Relaxed structures: TiSe2

Sheets with different numbers of (0001) layers were taken from layered TiSe2, stacked as in the bulk. Each sheet stands free in vacuum, and its atoms and in-plane lattice relaxed.

A sheet of TiSe2 (P-3m1), 4 layers, relaxed in LDA (CP2K):
12
Lattice="3.4468 0 0 -1.7234 2.985 0 0 0 33.6784" pbc="T T F"
Se 1.723 0.995 6.47
Ti 0 0 8.014
Se 0 1.99 9.549
Se 1.723 0.995 12.362
Ti 0 0 13.9
Se 0 1.99 15.439
Se 1.723 0.995 18.239
Ti 0 0 19.779
Se 0 1.99 21.317
Se 1.723 0.995 24.129
Ti 0 0 25.665
Se 0 1.99 27.209
